Relaxed structures: ZrSiO4

Shear strain was applied to ZrSiO4 between [100] and [001]. The strain is the decrease of the right angle between them, in hundredths of a radian. Indices refer to the conventional cell of the ordered crystal (P4/nbm). Only the atoms relaxed in the strained cells.

ZrSiO4 (P4/nbm), +1.5% shear strain between [100] and [001], relaxed in r2SCAN (VASP):
{"group": "P2/c", "cell": {"a": 4.511, "b": 5.096, "c": 5.097, "beta": 90.86}, "sites": [["O", "4g", 0.256, 0.4228, 0.4231], ["O", "4g", 0.2561, 0.0777, 0.0779], ["Si", "2f", 0.5, 0.2532, 0.25], ["Zr", "2e", 0, 0.2489, 0.75]]}

ZrSiO4 (P4/nbm), +1.5% shear strain between [100] and [001], relaxed in PBEsol (VASP):
{"group": "P2/c", "cell": {"a": 4.517, "b": 5.071, "c": 5.072, "beta": 90.86}, "sites": [["O", "4g", 0.2548, 0.425, 0.4257], ["O", "4g", 0.2549, 0.0758, 0.0765], ["Si", "2f", 0.5, 0.254, 0.25], ["Zr", "2e", 0, 0.2485, 0.75]]}

ZrSiO4 (P4/nbm), +3% shear strain between [100] and [001], relaxed in r2SCAN (VASP):
{"group": "P2/c", "cell": {"a": 4.511, "b": 5.096, "c": 5.097, "beta": 91.72}, "sites": [["O", "4g", 0.256, 0.4231, 0.4235], ["O", "4g", 0.2561, 0.0779, 0.0784], ["Si", "2f", 0.5, 0.2565, 0.25], ["Zr", "2e", 0, 0.2478, 0.75]]}

ZrSiO4 (P4/nbm), +3% shear strain between [100] and [001], relaxed in PBEsol (VASP):
{"group": "P2/c", "cell": {"a": 4.518, "b": 5.071, "c": 5.072, "beta": 91.72}, "sites": [["O", "4g", 0.2548, 0.4254, 0.4268], ["O", "4g", 0.255, 0.0762, 0.0776], ["Si", "2f", 0.5, 0.2581, 0.25], ["Zr", "2e", 0, 0.2471, 0.75]]}

ZrSiO4 (P4/nbm), +4.5% shear strain between [100] and [001], relaxed in r2SCAN (VASP):
{"group": "P2/c", "cell": {"a": 4.512, "b": 5.096, "c": 5.098, "beta": 92.58}, "sites": [["O", "4g", 0.256, 0.4234, 0.4241], ["O", "4g", 0.2562, 0.0781, 0.079], ["Si", "2f", 0.5, 0.2598, 0.25], ["Zr", "2e", 0, 0.2467, 0.75]]}

ZrSiO4 (P4/nbm), +4.5% shear strain between [100] and [001], relaxed in PBEsol (VASP):
{"group": "P2/c", "cell": {"a": 4.518, "b": 5.071, "c": 5.073, "beta": 92.58}, "sites": [["O", "4g", 0.2548, 0.4258, 0.4282], ["O", "4g", 0.2551, 0.0766, 0.0787], ["Si", "2f", 0.5, 0.2623, 0.25], ["Zr", "2e", 0, 0.2455, 0.75]]}
